Relaxed structures: CdZnS2

Shear strain was applied to CdZnS2 between [11-20] and [1-100]. The strain is the decrease of the right angle between them, in hundredths of a radian. Indices refer to the conventional cell of the ordered crystal (R3m). Only the atoms relaxed in the strained cells.

CdZnS2 (R3m), +1.12% shear strain between [11-20] and [1-100], relaxed in PBE (VASP):
4
Lattice="-2.0245 -3.4841 0 1.9856 -3.4616 0 -2.0115 -1.1689 6.6211" pbc="T T T"
Zn -2.025 -3.484 0.003
S -0.02 -2.315 0.719
Cd -0.003 -2.315 3.275
S -0.028 -4.631 4.279

CdZnS2 (R3m), +2.25% shear strain between [11-20] and [1-100], relaxed in PBE (VASP):
4
Lattice="-2.0441 -3.4954 0 1.966 -3.4503 0 -2.0181 -1.1802 6.6211" pbc="T T T"
Zn 1.964 -3.45 0.003
S -0.039 -2.315 0.719
Cd -2.05 -5.811 3.275
S -0.057 -4.63 4.279

CdZnS2 (R3m), +3.38% shear strain between [11-20] and [1-100], relaxed in PBE (VASP):
4
Lattice="-2.0638 -3.5068 0 1.9464 -3.439 0 -2.0246 -1.1915 6.6211" pbc="T T T"
Zn 1.943 -3.439 0.003
S -0.059 -2.315 0.719
Cd -2.073 -5.822 3.275
S -0.085 -4.63 4.279
